Relaxed structures: TiPtSi2

In TiPtSi2, every Ti atom was replaced by Nb, Hf or Ta. Each began in the structure of TiPtSi2, and the atoms and the lattice relaxed within its symmetry.

HfPtSi2 (Pmmm), held on the lattice of TiPtSi2, relaxed in PBEsol (GPAW):
{"group": "Pmmm", "cell": {"a": 3.488, "b": 3.855, "c": 4.162}, "sites": [["Hf", "1h", 0.5, 0.5, 0.5], ["Pt", "1b", 0.5, 0, 0], ["Si", "1c", 0, 0, 0.5], ["Si", "1e", 0, 0.5, 0]]}
